Relaxed structures: Pd4GeSi

In Pd4GeSi, every Pd atom was replaced by Co, Ru, Ir or Pt. Each began in the structure of Pd4GeSi, and the atoms and the lattice relaxed within its symmetry.

Co4GeSi (P-6m2), held on the lattice of Pd4GeSi, spin-polarized, relaxed in PBE:
{"group": "P-6m2", "cell": {"a": 4.251, "c": 5.708}, "sites": [["Co", "1b", 0, 0, 0.5], ["Co", "1c", "1/3", "2/3", 0], ["Co", "2i", "2/3", "1/3", 0.2105], ["Ge", "1d", "1/3", "2/3", 0.5], ["Si", "1a", 0, 0, 0]]}
